Crystal record: CsVF6 (P42/mcm)

The starting structure is that of KBiF6 (P42/mcm), with Bi replaced by V, and K replaced by Cs.

VASP relaxed the atoms and the lattice in PBE+U, with PBE PAW potentials (F, V_pv, Cs_sv), a 520 eV cutoff, Gaussian smearing of 0.05 eV, U = 3.25 eV on V d and 4×4×2 k-points along the computed cell's own vectors. r2SCAN was run once at that geometry, with no U, from the same starting spins. The spins are collinear and spin–orbit coupling is left out, so no moment has an orbital part. An atom's moment is the part within a sphere round it, so the atoms' moments needn't add up to the cell's.

Computing times, on virtual CPUs of a shared Intel Xeon server
Method | k-points | Work | Runs | Total CPU time
PBE+U (VASP) | 4×4×2 | 1 cell of 16 atoms, relaxed | 3 | 44 min
r2SCAN (VASP) | 4×4×2 | 1 cell of 16 atoms, fixed geometry | 1 | 50 min
A total includes any relaxation, mostly from another method's geometry, and further runs for band edges, spin states, other properties or references, whose cells and meshes can differ.

A machine-learned potential finds that the relaxed structure, once disturbed, distorts and gains about 6 meV per atom or more. The PBE+U formation energy is against the pure elements, each relaxed by the same method but with no U on V. It includes the fitted corrections of Wang et al. (2021) that the Materials Project uses: −0.462 eV for each F and −1.700 eV for each V. In a test on known compounds, such values lay typically 0.05 eV per atom from measured enthalpies, and over 0.18 in one case of ten. It doesn't show whether the crystal is stable against other compounds.

The crystal is tetragonal (P42/mcm). Its 16-atom cell in POSCAR format:
CsVF6
1.0
5.5743 0 0
0 5.5743 0
0 0 10.601
F V Cs
12 2 2
Direct
0.7687 0.2313 0
0.2313 0.7687 0
0.7687 0.7687 0.5
0.2313 0.2313 0.5
0.1628 0.1628 0.1211
0.8372 0.8372 0.1211
0.1628 0.8372 0.6211
0.8372 0.1628 0.6211
0.1628 0.8372 0.3789
0.8372 0.1628 0.3789
0.8372 0.8372 0.8789
0.1628 0.1628 0.8789
0 0 0
0 0 0.5
0.5 0.5 0.25
0.5 0.5 0.75

Spin moments in μB, in the same order of atoms:
PBE+U: 0.00 0.00 0.00 0.00 0.00 0.00 0.00 0.00 0.00 0.00 0.00 0.00 0.00 0.00 0.00 0.00
r2SCAN: 0.00 0.00 0.00 0.00 0.00 0.00 0.00 0.00 0.00 0.00 0.00 0.00 0.00 0.00 0.00 0.00

Property | Method and value
Net spin moment of the 16-atom cell | PBE+U gives 0.00 μB, r2SCAN gives 0.00 μB
Formation energy | PBE+U gives −3.038 eV/atom
Volume | PBE+U gives 20.59 Å³ per atom

In PBE+U the state given has no atom with a moment of 0.1 μB or more, and a gap at the computed k-points. Its spins started with sizes of 3 μB on V. The crystal was first relaxed from a start with parallel spins, and one other pattern of signs was then tried at that geometry. That ended with much the same moments as the first. An order that wasn't tried may lie lower. The relaxation kept the symmetry of the atoms and their starting spins. Any distortions of under 0.02 Å were then averaged out.